Relaxed structures: Mg2CdZnO4

One point defect at a time was put into Mg2CdZnO4: O vacancy (next to 2 Cd, 1 Mg and 1 Zn); Cd-on-Zn antisite; H interstitial. The perfect cell has 32 atoms. Its lattice was held, and the atoms relaxed.

Mg2CdZnO4 (Cm), relaxed in PBEsol:
{"group": "Cm", "cell": {"a": 12.077, "b": 3.331, "c": 5.806, "beta": 118.28}, "sites": [["Cd", "2a", 0.4994, 0, 0.1719], ["Mg", "2a", 0.2447, 0.5, 0.0762], ["Mg", "2a", 0.2598, 0, 0.5931], ["O", "2a", 0.0571, 0.5, 0.8701], ["O", "2a", 0.0755, 0, 0.4331], ["O", "2a", 0.2959, 0, 0.9655], ["O", "2a", 0.309, 0.5, 0.4686], ["Zn", "2a", 0.4981, 0.5, 0.6609]]}

A neutral O vacancy (next to 2 Cd, 1 Mg and 1 Zn) in Mg2CdZnO4 (Cm), 32-atom cell, relaxed in r2SCAN:
31
Lattice="0 6.6581 0 2.7665 -3.3291 -5.096 -9.4242 -3.3291 -5.0031" pbc="T T T"
Cd -7.107 -4.994 -9.196
Cd -7.123 -1.665 -9.21
O -5.112 -1.665 -8.265
O -5.143 -4.994 -8.228
Mg -5.097 -3.323 -7.142
Mg -5.097 -0.006 -7.142
Zn -2.352 1.665 -6.776
Zn -2.348 -1.665 -6.687
O -3.32 -3.314 -6.256
O -3.32 -0.015 -6.256
O -6.658 -3.313 -5.825
O -0.574 -1.665 -5.792
O -6.658 -0.016 -5.825
O -0.584 1.665 -5.811
Mg -6.78 1.665 -4.798
Mg -6.61 -1.665 -4.652
Mg -0.635 0.008 -4.674
Mg -0.635 3.321 -4.674
Cd -3.965 0.284 -4.055
Cd -3.965 3.045 -4.055
O -4.908 -1.665 -3.651
O 1.064 0.001 -3.665
O 1.064 3.328 -3.665
O -1.922 0.004 -3.166
O -1.922 3.325 -3.166
Mg -1.862 1.665 -2.082
Mg -1.879 4.994 -2.108
Zn 0.918 0.018 -1.732
Zn 0.918 3.311 -1.732
O -0.043 1.665 -1.237
O -0.013 4.994 -1.241

A neutral O vacancy (next to 2 Cd, 1 Mg and 1 Zn) in Mg2CdZnO4 (Cm), 32-atom cell, relaxed in PBEsol:
31
Lattice="0 6.6627 0 2.7662 -3.3314 -5.1044 -9.3911 -3.3314 -4.9939" pbc="T T T"
Cd -7.075 -4.997 -9.199
Cd -7.09 -1.666 -9.213
O -5.091 -1.666 -8.26
O -5.122 -4.997 -8.227
Mg -5.079 -3.327 -7.139
Mg -5.079 -0.005 -7.139
Zn -2.336 1.666 -6.779
Zn -2.334 -1.666 -6.698
O -3.295 -3.318 -6.25
O -3.295 -0.014 -6.25
O -6.632 -3.314 -5.816
O -0.566 -1.666 -5.801
O -6.632 -0.017 -5.816
O -0.574 1.666 -5.818
Mg -6.757 1.666 -4.787
Mg -0.633 0.009 -4.684
Mg -0.633 3.323 -4.684
Mg -6.591 -1.666 -4.645
Cd -3.947 0.283 -4.057
Cd -3.947 3.048 -4.057
O 1.072 0.001 -3.667
O 1.072 3.33 -3.667
O -4.88 -1.666 -3.643
O -1.918 0.005 -3.169
O -1.918 3.326 -3.169
Mg -1.856 1.666 -2.082
Mg -1.875 4.997 -2.109
Zn 0.925 0.018 -1.733
Zn 0.925 3.313 -1.733
O -0.032 1.666 -1.234
O -0.005 4.997 -1.24

A neutral Cd-on-Zn antisite in Mg2CdZnO4 (Cm), 32-atom cell, relaxed in r2SCAN:
32
Lattice="0 6.6581 0 2.7665 -3.3291 -5.096 -9.4242 -3.3291 -5.0031" pbc="T T T"
Cd -7.108 -4.963 -9.207
Cd -7.108 -1.695 -9.207
O -5.184 -4.991 -8.21
O -5.184 -1.667 -8.21
Mg -5.157 -3.329 -7.124
Mg -5.12 0 -7.134
Zn -8.479 -3.329 -6.705
Zn -2.386 -1.66 -6.747
Cd -8.465 0 -6.728
Zn -2.386 1.66 -6.747
O -3.359 -3.329 -6.291
O -3.347 0 -6.295
O -6.68 -3.329 -5.78
O -0.619 -1.655 -5.831
O -0.619 1.655 -5.831
O -6.513 0 -5.691
Mg -0.62 0 -4.691
Mg -0.623 3.329 -4.732
Mg -6.644 -1.683 -4.615
Mg -6.644 1.683 -4.615
Cd -3.848 0 -4.19
Cd -3.751 3.329 -4.156
O 1.082 3.329 -3.851
O -5.008 -1.696 -3.583
O 1.042 0 -3.649
O -5.008 1.696 -3.583
O -1.924 0 -3.196
O -1.837 3.329 -3.145
Mg -1.891 1.638 -2.088
Mg -1.891 5.02 -2.088
O -0.133 1.548 -1.227
O -0.133 5.11 -1.227

A neutral Cd-on-Zn antisite in Mg2CdZnO4 (Cm), 32-atom cell, relaxed in PBEsol:
32
Lattice="0 6.6627 0 2.7662 -3.3314 -5.1044 -9.3911 -3.3314 -4.9939" pbc="T T T"
Cd -7.077 -4.965 -9.209
Cd -7.077 -1.698 -9.209
O -5.16 -4.994 -8.211
O -5.16 -1.668 -8.211
Mg -5.138 -3.331 -7.124
Mg -5.104 0 -7.135
Zn -8.439 -3.331 -6.696
Zn -2.367 -1.661 -6.749
Cd -8.434 0 -6.723
Zn -2.367 1.661 -6.749
O -3.333 -3.331 -6.287
O -3.323 0 -6.292
O -6.651 -3.331 -5.774
O -0.608 -1.655 -5.833
O -0.608 1.655 -5.833
O -6.491 0 -5.688
Mg -0.616 0 -4.696
Mg -0.621 3.331 -4.737
Mg -6.626 -1.683 -4.614
Mg -6.626 1.683 -4.614
Cd -3.831 0 -4.193
Cd -3.74 3.331 -4.161
O 1.093 3.331 -3.851
O -4.982 -1.695 -3.575
O 1.051 0 -3.648
O -4.982 1.695 -3.575
O -1.916 0 -3.196
O -1.833 3.331 -3.147
Mg -1.889 1.641 -2.089
Mg -1.889 5.022 -2.089
O -0.123 1.549 -1.224
O -0.123 5.113 -1.224

A neutral H interstitial in Mg2CdZnO4 (Cm), 32-atom cell, relaxed in r2SCAN:
33
Lattice="0 6.6581 0 2.7665 -3.3291 -5.096 -9.4242 -3.3291 -5.0031" pbc="T T T"
Cd -7.119 -4.994 -9.241
O -5.087 -4.994 -8.327
H -3.446 -4.994 -8.297
O -5.179 -1.665 -8.278
Mg -5.138 -3.326 -7.212
Mg -5.138 -0.003 -7.212
Zn -2.381 -1.665 -6.781
Zn -2.355 1.665 -6.536
O -3.369 -3.333 -6.296
O -3.369 0.004 -6.296
O -6.68 -3.379 -5.928
O -0.585 -1.665 -5.866
O -6.68 0.05 -5.928
O -0.567 1.665 -5.816
Mg -6.919 -1.665 -5.028
Mg -0.61 -0.026 -4.71
Mg -6.69 1.665 -4.729
Mg -0.61 3.355 -4.71
Cd 2.291 1.665 -4.234
Cd -3.846 -0.023 -4.149
Cd -3.846 3.352 -4.149
O 1.054 -0.013 -3.723
O 1.054 3.342 -3.723
O -5.297 -1.665 -3.616
O -5.062 1.665 -3.641
O -1.891 -0.003 -3.178
O -1.891 3.332 -3.178
Mg -1.807 1.665 -2.091
Mg -1.854 4.994 -2.098
Zn 0.906 -0.053 -1.802
Zn 0.906 3.382 -1.802
O 0.06 1.665 -1.262
O -0.065 4.994 -1.277

A neutral H interstitial in Mg2CdZnO4 (Cm), 32-atom cell, relaxed in PBEsol:
33
Lattice="0 6.6627 0 2.7662 -3.3314 -5.1044 -9.3911 -3.3314 -4.9939" pbc="T T T"
Cd -7.081 -4.997 -9.239
O -5.031 -4.997 -8.33
H -3.472 -4.997 -8.324
O -5.154 -1.666 -8.278
Mg -5.107 -3.326 -7.209
Mg -5.107 -0.005 -7.209
Zn -2.359 -1.666 -6.772
Zn -2.343 1.666 -6.555
O -3.343 -3.33 -6.275
O -3.343 -0.002 -6.275
O -6.648 -3.39 -5.93
O -0.57 -1.666 -5.869
O -6.648 0.058 -5.93
O -0.561 1.666 -5.819
Mg -6.924 -1.666 -5.059
Mg -0.613 -0.025 -4.718
Mg -6.669 1.666 -4.725
Mg -0.613 3.356 -4.718
Cd 2.292 1.666 -4.244
Cd -3.841 -0.021 -4.142
Cd -3.841 3.353 -4.142
O 1.065 -0.015 -3.731
O 1.065 3.346 -3.731
O -5.269 -1.666 -3.588
O -5.043 1.666 -3.621
O -1.888 -0.002 -3.178
O -1.888 3.334 -3.178
Mg -1.794 1.666 -2.085
Mg -1.856 4.997 -2.096
Zn 0.912 -0.063 -1.812
Zn 0.912 3.394 -1.812
O 0.094 1.666 -1.251
O -0.059 4.997 -1.274
